Magnetic moments of Dy3FeGaS7 (P63)

The starting structure is Materials Project mp-1192184.

Method
VASP relaxed the atoms and the lattice in PBE, with PBE PAW potentials (S, Fe_pv, Ga_d, Dy_3), a 520 eV cutoff, Gaussian smearing of 0.05 eV and 3×3×4 k-points along the computed cell's own vectors. The spins are collinear and spin–orbit coupling is left out, so no moment has an orbital part. An atom's moment is the part within a sphere round it, so the atoms' moments needn't add up to the cell's.

Computing times, on virtual CPUs of a shared server
Method | k-points | Work | Runs | Total CPU time
PBE (VASP) | 3×3×4 | 1 cell of 24 atoms, relaxed | 3 | 8.5 h
A total includes any relaxation, mostly from another method's geometry, and further runs for band edges, spin states, other properties or references, whose cells and meshes can differ.

The 4f electrons of Dy are frozen in the core, as in Dy³⁺, so no computed moment includes theirs. By Hund's rules the free ion has 10 μB, from spin and orbit together, and a crystal's field can lower that. The PBE formation energy is against the pure elements, each relaxed by the same method. It includes the fitted corrections of Wang et al. (2021) that the Materials Project uses: −0.503 eV for each S. In a test on known compounds, such values lay typically 0.05 eV per atom from measured enthalpies, and over 0.18 in one case of ten. It doesn't show whether the crystal is stable against other compounds.

Structure
The crystal is hexagonal, P63 (No. 173), with a = 9.470 Å, c = 6.210 Å. These and the sites are of the conventional cell, and the computed one has 24 atoms.

Element | Site | Position | Spin moment in PBE, without the 4f electrons of Dy (μB)
S | 6c | 0.5613, 0.0833, 0.4422 | 0.00
S | 2b | 1/3, 2/3, 0.4622 | 0.00
S | 6c | 0.1203, 0.2166, 0.2753 | 0.00
Fe | 2a | 0, 0, 0.0216 | 0.00
Ga | 2b | 1/3, 2/3, 0.0982 | 0.00
Dy | 6c | 0.3741, 0.1610, 0.1701 | 0.00

Results
Property | Method and value
Net spin moment of the 24-atom cell, without the 4f electrons of Dy | PBE gives 0.00 μB
Formation energy | PBE gives −1.762 eV/atom
Volume | PBE gives 20.09 Å³ per atom

In PBE the state given has no atom with a moment of 0.1 μB or more, and a gap at the computed k-points. Its spins started with sizes of 5 μB on Fe. The crystal was first relaxed from a start with parallel spins, and one other pattern of signs was then tried at that geometry. That ended with much the same moments as the first. An order that wasn't tried may lie lower. The relaxation kept the symmetry of the atoms and their starting spins. Any distortions of under 0.02 Å were then averaged out.

Experiment
The measured lattice constant a is 9.5946 Å at 293 K (Yin et al., 2013; the middle of 3 reports), while PBE gives 9.470 Å. The measured lattice constant c is 6.1114 Å at 293 K (Yin et al., 2013; the middle of 3 reports), while PBE gives 6.210 Å.